Relaxed structures: SrMgIrGe2

One point defect at a time was put into SrMgIrGe2: Ir vacancy; Ge-on-Ir antisite; Ge interstitial. The perfect cell has 25 atoms. Its lattice was held, and the atoms relaxed.

SrMgIrGe2 (I-4m2), relaxed in r2SCAN:
{"group": "I-4m2", "cell": {"a": 4.231, "c": 11.281}, "sites": [["Ge", "4e", 0, 0, 0.3802], ["Ir", "2c", 0, 0.5, 0.25], ["Mg", "2d", 0, 0.5, 0.75], ["Sr", "2a", 0, 0, 0]]}

SrMgIrGe2 (I-4m2), relaxed in PBEsol:
{"group": "I-4m2", "cell": {"a": 4.196, "c": 11.216}, "sites": [["Ge", "4e", 0, 0, 0.382], ["Ir", "2c", 0, 0.5, 0.25], ["Mg", "2d", 0, 0.5, 0.75], ["Sr", "2a", 0, 0, 0]]}

A neutral Ir vacancy in SrMgIrGe2 (I-4m2), 25-atom cell, relaxed in r2SCAN:
{"group": "I-4", "cell": {"a": 9.46, "c": 11.281}, "sites": [["Ge", "4e", 0, 0, 0.3715], ["Ge", "8g", 0.1036, 0.7042, 0.1225], ["Ge", "8g", 0.11, 0.7157, 0.8947], ["Ir", "8g", 0.0963, 0.2002, 0.2505], ["Mg", "2c", 0, 0.5, 0.25], ["Mg", "8g", 0.0944, 0.2141, 0.7507], ["Sr", "2a", 0, 0, 0], ["Sr", "8g", 0.0949, 0.6991, 0.5003]]}

A neutral Ir vacancy in SrMgIrGe2 (I-4m2), 25-atom cell, relaxed in PBEsol:
{"group": "I-4", "cell": {"a": 9.383, "c": 11.216}, "sites": [["Ge", "4e", 0, 0, 0.3775], ["Ge", "8g", 0.1038, 0.7047, 0.1217], ["Ge", "8g", 0.1101, 0.7157, 0.8952], ["Ir", "8g", 0.0967, 0.1996, 0.2513], ["Mg", "2c", 0, 0.5, 0.25], ["Mg", "8g", 0.0933, 0.2124, 0.7496], ["Sr", "2a", 0, 0, 0], ["Sr", "8g", 0.0952, 0.6978, 0.5]]}

A neutral Ge-on-Ir antisite in SrMgIrGe2 (I-4m2), 25-atom cell, relaxed in r2SCAN:
{"group": "I-4", "cell": {"a": 9.46, "c": 11.281}, "sites": [["Ge", "2d", 0, 0.5, 0.75], ["Ge", "4e", 0, 0, 0.3831], ["Ge", "8g", 0.1002, 0.6989, 0.121], ["Ge", "8g", 0.1081, 0.7117, 0.8861], ["Ir", "8g", 0.0964, 0.1981, 0.2539], ["Mg", "2c", 0, 0.5, 0.25], ["Mg", "8g", 0.0996, 0.1955, 0.7506], ["Sr", "2a", 0, 0, 0], ["Sr", "8g", 0.0989, 0.6994, 0.5003]]}

A neutral Ge-on-Ir antisite in SrMgIrGe2 (I-4m2), 25-atom cell, relaxed in PBEsol:
{"group": "I-4", "cell": {"a": 9.383, "c": 11.216}, "sites": [["Ge", "2d", 0, 0.5, 0.75], ["Ge", "4e", 0, 0, 0.3847], ["Ge", "8g", 0.0999, 0.6992, 0.1193], ["Ge", "8g", 0.1084, 0.7124, 0.8879], ["Ir", "8g", 0.0969, 0.1986, 0.2538], ["Mg", "2c", 0, 0.5, 0.25], ["Mg", "8g", 0.0995, 0.1958, 0.7504], ["Sr", "2a", 0, 0, 0], ["Sr", "8g", 0.0985, 0.6993, 0.5006]]}

A neutral Ge interstitial in SrMgIrGe2 (I-4m2), 25-atom cell, relaxed in r2SCAN:
26
Lattice="-2.1154 6.3461 -5.6404 -6.3461 -2.1154 -5.6404 -6.3461 -2.1154 5.6404" pbc="T T T"
Mg -6.629 4.559 -8.567
Ir -8.404 2.226 -8.526
Ge -8.449 4 -6.747
Sr -6.153 2.249 -5.997
Sr -10.577 2.115 -5.776
Ge -8.66 0 -4.827
Ge -12.659 0.166 -4.252
Ge -8.495 4.065 -4.252
Ge -6.346 0 -4.028
Ge -4.231 4.231 -4.008
Ir -10.46 -0.045 -3.055
Mg -8.18 -1.802 -2.874
Mg -8.178 1.787 -2.927
Mg -4.512 1.802 -2.874
Ir -6.404 4.12 -2.886
Ge -10.577 2.115 -1.875
Ge -10.5 -2.161 -1.695
Ir -6.346 0 -1.706
Ge -2.192 2.161 -1.695
Ge -6.359 2.346 -1.106
Sr -8.655 4.098 -0.356
Sr -4.03 -0.196 0.039
Sr -8.663 0.196 0.039
Ge -10.379 -2.116 0.813
Ir -8.578 -2.07 2.586
Mg -6.346 0 2.608

A neutral Ge interstitial in SrMgIrGe2 (I-4m2), 25-atom cell, relaxed in PBEsol:
26
Lattice="-2.098 6.2941 -5.6082 -6.2941 -2.098 -5.6082 -6.2941 -2.098 5.6082" pbc="T T T"
Ir -8.345 2.199 -8.5
Mg -6.545 4.518 -8.496
Ge -8.387 3.947 -6.718
Sr -6.122 2.212 -5.957
Sr -10.49 2.098 -5.75
Ge -8.618 0.012 -4.789
Ge -12.556 0.176 -4.241
Ge -8.424 4.02 -4.241
Ge -4.196 4.196 -4.081
Ge -6.294 0 -4.015
Ir -10.397 -0.035 -3.015
Mg -8.12 -1.81 -2.881
Mg -8.142 1.777 -2.888
Mg -4.468 1.81 -2.881
Ir -6.341 4.095 -2.892
Ge -10.49 2.098 -1.752
Ge -10.409 -2.145 -1.671
Ir -6.294 0 -1.691
Ge -2.18 2.145 -1.671
Ge -6.299 2.347 -1.11
Sr -8.565 4.082 -0.349
Sr -4.011 -0.175 0.032
Sr -8.577 0.175 0.032
Ge -10.264 -2.11 0.819
Ir -8.486 -2.063 2.594
Mg -6.294 0 2.588
